Relaxed structures: Cs5Cl3Br2

One point defect at a time was put into Cs5Cl3Br2: Br-on-Cl antisite (site 2 of 2); Br vacancy; Cs vacancy (site 2 of 3). The perfect cell has 30 atoms. Its lattice was held, and the atoms relaxed.

A neutral Br-on-Cl antisite (site 2 of 2) in Cs5Cl3Br2 (Cmmm), 30-atom cell, relaxed in PBEsol (VASP):
{"group": "C2/m", "cell": {"a": 10.163, "b": 29.264, "c": 7.191, "beta": 90.1}, "sites": [["Br", "2d", 0, 0.5, 0.5], ["Br", "4h", 0, 0.1017, 0.5], ["Br", "8j", 0.167, 0.3985, 0.1677], ["Cl", "4h", 0, 0.2994, 0.5], ["Cl", "4i", 0.1664, 0, 0.1668], ["Cl", "8j", 0.1661, 0.2005, 0.1661], ["Cs", "2b", 0, 0.5, 0], ["Cs", "4g", 0, 0.1006, 0], ["Cs", "4g", 0, 0.2971, 0], ["Cs", "4i", 0.1621, 0, 0.6702], ["Cs", "8j", 0.1666, 0.2031, 0.6672], ["Cs", "8j", 0.1685, 0.3981, 0.6687]]}

A neutral Br vacancy in Cs5Cl3Br2 (Cmmm), 30-atom cell, spin-polarized, relaxed in PBEsol (VASP):
29
Lattice="0 -5.8751 -4.1465 0 5.8751 -8.293 14.6321 -2.9376 4.1465" pbc="T T T"
Cs 2.935 0.001 -8.292
Cs 8.7 -0.002 -8.287
Br 2.963 -2.937 -6.221
Cl 8.783 -2.928 -6.221
Cl 14.622 -2.931 -6.221
Cl 5.865 0 -6.22
Br 2.963 2.937 -6.219
Cl 8.783 2.928 -6.219
Cs 11.696 -2.923 -4.159
Cs 8.7 0.002 -4.152
Cs 14.623 0.002 -4.154
Cs 5.941 -2.935 -4.145
Cs 2.935 -0.001 -4.148
Cs 5.94 2.938 -4.147
Cs 11.697 2.938 -4.147
Cl 5.859 -5.875 -2.075
Br 11.669 -5.879 -2.065
Br 2.958 -2.938 -2.073
Cl 8.78 -2.938 -2.073
Cl 14.625 -2.938 -2.073
Cl 5.859 0 -2.072
Br 11.669 0.004 -2.082
Cs 14.623 -5.877 0.008
Cs 11.696 -2.952 0.012
Cs 5.941 -2.94 -0.002
Cs 2.938 0 0
Cs 8.695 0 0
Cs 14.629 0 0
Cl 14.622 -2.944 2.075

A neutral Cs vacancy (site 2 of 3) in Cs5Cl3Br2 (Cmmm), 30-atom cell, spin-polarized, relaxed in PBEsol (VASP):
29
Lattice="0 -5.8751 -4.1465 0 5.8751 -8.293 14.6321 -2.9376 4.1465" pbc="T T T"
Cl 0.01 0 -10.366
Cs 5.973 -2.858 -8.261
Cs 2.91 -0.028 -8.32
Cs 8.779 0.199 -8.283
Cs 0.02 2.938 -8.293
Cl 0.149 -0.014 -6.322
Br 2.941 -2.938 -6.22
Cl 8.78 -2.938 -6.22
Br 11.667 -0.096 -6.17
Cl 5.842 0.015 -6.226
Br 2.956 2.925 -6.213
Cl 8.661 2.954 -6.131
Cs 11.697 2.943 -4.327
Cs 5.973 -3.017 -4.178
Cs 2.91 -5.847 -4.12
Cs 3.028 0 -4.147
Cs 8.632 0 -4.146
Cs 11.697 -2.943 -3.966
Cl 8.661 -2.954 -2.162
Cl 5.847 -5.875 -2.073
Br 11.665 -5.875 -2.073
Br 2.956 -2.925 -2.08
Cl 5.842 -0.015 -2.067
Br 11.667 0.096 -2.123
Cl 0.149 0.014 -1.971
Cs 14.526 -5.621 0.008
Cs 5.912 -2.938 0
Cs 14.526 -0.254 -0.008
Cs 8.779 -0.199 -0.01
